ZrPdGeSi (Pmn21)

This crystal was derived from ZrNiGeSi (Pmn21; itself made from NiGe by substitution) by replacing Ni by Pd.

How was it computed?
We optimised the atoms and lattice with plane-wave r2SCAN, keeping the symmetry. For comparison we relaxed it with the hybrid HSE06, PBEsol and the machine-learned potential PET-OMat-S.

Computing times, on virtual CPUs of a shared Intel Xeon server
Method | k-points | One run
r2SCAN | 9×6×7 | 3.2 min on 1 CPU
PBEsol | 9×6×7 | 2.2 min on 1 CPU
r2SCAN+SOC | 9×6×7 | 2.3 min on 6 CPUs
HSE06 | 7×5×6 | 3.2 min on 4 CPUs
HSE12s | 7×5×6 | 3.2 min on 4 CPUs
PET-OMat-S | n/a | under 1 s on 1 CPU
PBEsol+DMFT (w2dynamics) | 10×6×6 | not given
One run is the wall time to compute the 8-atom cell from scratch, at fixed geometry with those k-points, plus any analysis of its bands, orbitals and charges, which differs between methods. DMFT's k-points and times are for primitive cells, which can have fewer atoms, and one run covers its bands and all the iterations of its loop.

HSE06 tends to make a metal's bands too wide and its moments too large, so a GGA is often nearer to measurement. The density of states is a broadened average over interpolated bands, and can be 20% or more from the value at the Fermi level itself.

What does the calculation predict?
Property | Method and value
Formation energy (eV/atom) | r2SCAN gives −0.571, HSE06 gives −0.674, PBEsol gives −0.658, PET-OMat-S gives −0.563
Volume per atom (Å³) | r2SCAN gives 16.59, HSE06 gives 16.47, PBEsol gives 16.16, PET-OMat-S gives 16.90
Bulk modulus (GPa) | PBEsol gives 131
Density of states at E_F (states/eV per atom) | r2SCAN gives 0.24, HSE06 gives 0.16, PBEsol gives 0.25
Shear modulus (GPa) | PBEsol gives 31
Debye temperature from elasticity (K) | PBEsol gives 268
Highest phonon at Γ (cm⁻¹) | PBEsol gives 331, PET-OMat-S gives 313

It has no band gap in r2SCAN. It has none in HSE06 or HSE12s either. Dynamical mean-field theory (PBEsol+DMFT in w2dynamics; U = 5.1 eV and J = 0.7 eV on Pd d) describes the paramagnet at 600 K. Such results depend on U and J. The paramagnet is a Fermi liquid. It has a mass enhancement of 1.0 and no large unscreened d moment.

What is known of its stability?
At 0 K, PBEsol finds no imaginary vibration in a supercell of 128 atoms, though PET-OMat-S finds almost no stiffness against one strain.

Where are the atoms?
The crystal is orthorhombic (Pmn21). Its primitive cell in extended XYZ format, in Å:
8
Lattice="3.9875 0 0 0 6.1437 0 0 0 5.4178" pbc="T T T"
Si 0 1.771 0.838
Si 1.994 4.373 3.547
Pd 1.994 0.73 1.856
Pd 0 5.414 4.565
Ge 1.994 0.92 4.634
Ge 0 5.224 1.926
Zr 0 2.49 3.507
Zr 1.994 3.654 0.798